Relaxed structures: Ga8NP7

One point defect at a time was put into Ga8NP7: P-on-Ga antisite (site 1 of 4); Ga vacancy (site 4 of 4). The perfect cell has 32 atoms. Its lattice was held, and the atoms relaxed.

Ga8NP7 (R3), relaxed in r2SCAN:
{"group": "R3", "cell": {"a": 9.239, "c": 11.406}, "sites": [["Ga", "3a", 0, 0, 0.1534], ["Ga", "3a", 0, 0, 0.8312], ["Ga", "9b", 0.0355, 0.2346, 0.6203], ["Ga", "9b", 0.1106, 0.7172, 0.0468], ["N", "3a", 0, 0, 0.6572], ["P", "3a", 0, 0, 0.3559], ["P", "9b", 0.0172, 0.2672, 0.1227], ["P", "9b", 0.0947, 0.6974, 0.5442]]}

Ga8NP7 (R3), relaxed in PBEsol:
{"group": "R3", "cell": {"a": 9.182, "c": 11.354}, "sites": [["Ga", "3a", 0, 0, 0.1523], ["Ga", "3a", 0, 0, 0.832], ["Ga", "9b", 0.0335, 0.2326, 0.6203], ["Ga", "9b", 0.1107, 0.7182, 0.0465], ["N", "3a", 0, 0, 0.6569], ["P", "3a", 0, 0, 0.3568], ["P", "9b", 0.0133, 0.266, 0.1236], ["P", "9b", 0.0945, 0.6966, 0.5435]]}

Ga8NP7 (R3), relaxed in r2SCAN+D3(BJ)-ATM:
{"group": "R3", "cell": {"a": 9.202, "c": 11.356}, "sites": [["Ga", "3a", 0, 0, 0.1531], ["Ga", "3a", 0, 0, 0.8316], ["Ga", "9b", 0.0348, 0.2343, 0.6203], ["Ga", "9b", 0.1104, 0.7169, 0.0468], ["N", "3a", 0, 0, 0.657], ["P", "3a", 0, 0, 0.3562], ["P", "9b", 0.0168, 0.267, 0.1227], ["P", "9b", 0.0949, 0.6974, 0.5442]]}

A neutral P-on-Ga antisite (site 1 of 4) in Ga8NP7 (R3), 32-atom cell, relaxed in r2SCAN (doubtful: the result may have an error that comes from the set-up or the analysis):
32
Lattice="-9.2392 0 0 -4.6196 -8.0013 0 4.6196 -2.6671 7.6041" pbc="T T T"
P -4.608 -2.66 0.201
Ga -3.871 -4.865 0.491
Ga -6.912 -2.336 0.514
Ga -3.111 -0.846 0.506
P -11.462 -8.208 1.396
P -5.71 -5.927 1.39
P -1.327 -1.997 1.402
Ga -4.586 -8.029 1.767
Ga -9.275 -5.376 1.957
P -8.229 -7.499 2.398
P -2.386 -5.123 2.383
P -7.861 -3.436 2.431
Ga -9.957 -8.79 3.22
Ga -5.845 -4.272 3.252
Ga -2.626 -2.986 3.26
N -4.618 -2.675 3.682
P -4.61 -7.985 4.076
Ga -6.892 -7.556 4.353
Ga -3.053 -6.262 4.36
Ga 0.79 -2.158 4.367
P -1.192 -7.387 5.111
P -6.829 -5.402 5.215
P -1.078 -3.224 5.176
Ga 0.009 -5.36 5.482
Ga -4.617 -2.621 5.666
P -7.817 -8.754 6.201
P -3.657 -4.827 6.2
P -2.369 -10.132 6.307
Ga -5.905 -9.712 7.093
Ga -5.399 -6.073 7.089
P -2.84 -8.082 7.192
N -4.604 -8.138 7.528

A neutral P-on-Ga antisite (site 1 of 4) in Ga8NP7 (R3), 32-atom cell, relaxed in PBEsol (doubtful: the result may have an error that comes from the set-up or the analysis):
32
Lattice="-9.182 0 0 -4.591 -7.9519 0 4.591 -2.6506 7.5695" pbc="T T T"
P -4.576 -2.64 0.204
Ga -3.852 -4.843 0.489
Ga -6.871 -2.316 0.507
Ga -3.076 -0.839 0.488
P -11.384 -8.129 1.399
P -5.722 -5.903 1.369
P -1.301 -2.013 1.4
Ga -4.562 -7.986 1.738
Ga -9.218 -5.337 1.957
P -8.173 -7.444 2.378
P -2.374 -5.111 2.374
P -7.827 -3.406 2.414
Ga -9.898 -8.756 3.207
Ga -5.801 -4.249 3.227
Ga -2.617 -2.96 3.242
N -4.59 -2.665 3.657
P -4.59 -7.93 4.057
Ga -6.859 -7.482 4.334
Ga -3.023 -6.231 4.352
Ga 0.772 -2.15 4.351
P -1.167 -7.384 5.131
P -6.773 -5.319 5.215
P -1.107 -3.217 5.167
Ga 0.01 -5.33 5.439
Ga -4.596 -2.617 5.646
P -7.777 -8.7 6.161
P -3.639 -4.798 6.17
P -2.347 -10.052 6.27
Ga -5.847 -9.637 7.063
Ga -5.358 -6.096 7.067
P -2.784 -7.992 7.151
N -4.575 -8.06 7.488

A neutral P-on-Ga antisite (site 1 of 4) in Ga8NP7 (R3), 32-atom cell, relaxed in r2SCAN+D3(BJ)-ATM (doubtful: the result may have an error that comes from the set-up or the analysis):
32
Lattice="-9.2022 0 0 -4.6011 -7.9693 0 4.6011 -2.6564 7.5709" pbc="T T T"
P -4.59 -2.649 0.203
Ga -3.851 -4.845 0.489
Ga -6.887 -2.332 0.511
Ga -3.1 -0.841 0.501
P -11.417 -8.173 1.389
P -5.691 -5.905 1.379
P -1.32 -1.993 1.393
Ga -4.569 -8 1.753
Ga -9.238 -5.353 1.951
P -8.197 -7.467 2.387
P -2.375 -5.104 2.375
P -7.832 -3.423 2.422
Ga -9.922 -8.759 3.205
Ga -5.819 -4.259 3.236
Ga -2.615 -2.968 3.245
N -4.6 -2.666 3.663
P -4.593 -7.952 4.059
Ga -6.867 -7.526 4.334
Ga -3.044 -6.233 4.344
Ga 0.789 -2.148 4.348
P -1.187 -7.361 5.093
P -6.798 -5.375 5.196
P -1.077 -3.212 5.155
Ga 0.01 -5.337 5.454
Ga -4.602 -2.613 5.645
P -7.788 -8.721 6.173
P -3.647 -4.806 6.175
P -2.357 -10.088 6.279
Ga -5.877 -9.672 7.062
Ga -5.375 -6.068 7.061
P -2.813 -8.039 7.159
N -4.588 -8.096 7.492

A neutral Ga vacancy (site 4 of 4) in Ga8NP7 (R3), 32-atom cell, relaxed in r2SCAN (doubtful: the result may have an error that comes from the set-up or the analysis):
{"group": "R3", "cell": {"a": 9.239, "c": 22.812}, "sites": [["Ga", "3a", 0, 0, 0.0841], ["Ga", "3a", 0, 0, 0.4258], ["Ga", "3a", 0, 0, 0.9235], ["Ga", "9b", 0.0376, 0.8123, 0.6889], ["Ga", "9b", 0.0447, 0.8063, 0.1895], ["Ga", "9b", 0.1036, 0.3942, 0.4769], ["Ga", "9b", 0.1149, 0.3924, 0.9727], ["N", "3a", 0, 0, 0.1712], ["N", "3a", 0, 0, 0.6871], ["P", "3a", 0, 0, 0.3234], ["P", "3a", 0, 0, 0.8211], ["P", "9b", 0.0045, 0.7401, 0.938], ["P", "9b", 0.0193, 0.7496, 0.4386], ["P", "9b", 0.0922, 0.4037, 0.2289], ["P", "9b", 0.093, 0.4021, 0.7264]]}

A neutral Ga vacancy (site 4 of 4) in Ga8NP7 (R3), 32-atom cell, relaxed in PBEsol (doubtful: the result may have an error that comes from the set-up or the analysis):
{"group": "R3", "cell": {"a": 9.182, "c": 22.708}, "sites": [["Ga", "3a", 0, 0, 0.0755], ["Ga", "3a", 0, 0, 0.5748], ["Ga", "3a", 0, 0, 0.9164], ["Ga", "9b", 0.0443, 0.2748, 0.1893], ["Ga", "9b", 0.0556, 0.2755, 0.6954], ["Ga", "9b", 0.1422, 0.7138, 0.477], ["Ga", "9b", 0.1445, 0.7035, 0.977], ["N", "3a", 0, 0, 0.3114], ["N", "3a", 0, 0, 0.8284], ["P", "3a", 0, 0, 0.1792], ["P", "3a", 0, 0, 0.6779], ["P", "9b", 0.0009, 0.7369, 0.0628], ["P", "9b", 0.0164, 0.2507, 0.4365], ["P", "9b", 0.0208, 0.263, 0.9401], ["P", "9b", 0.0801, 0.6817, 0.2287]]}

A neutral Ga vacancy (site 4 of 4) in Ga8NP7 (R3), 32-atom cell, relaxed in r2SCAN+D3(BJ)-ATM (doubtful: the result may have an error that comes from the set-up or the analysis):
{"group": "R3", "cell": {"a": 9.202, "c": 22.713}, "sites": [["Ga", "3a", 0, 0, 0.084], ["Ga", "3a", 0, 0, 0.4259], ["Ga", "3a", 0, 0, 0.9239], ["Ga", "9b", 0.037, 0.8116, 0.6889], ["Ga", "9b", 0.0448, 0.8063, 0.1896], ["Ga", "9b", 0.1033, 0.3939, 0.477], ["Ga", "9b", 0.1138, 0.3926, 0.9725], ["N", "3a", 0, 0, 0.1714], ["N", "3a", 0, 0, 0.6869], ["P", "3a", 0, 0, 0.3232], ["P", "3a", 0, 0, 0.8212], ["P", "9b", 0.0045, 0.74, 0.938], ["P", "9b", 0.0187, 0.7492, 0.4385], ["P", "9b", 0.0929, 0.4024, 0.7264], ["P", "9b", 0.0944, 0.4069, 0.2291]]}
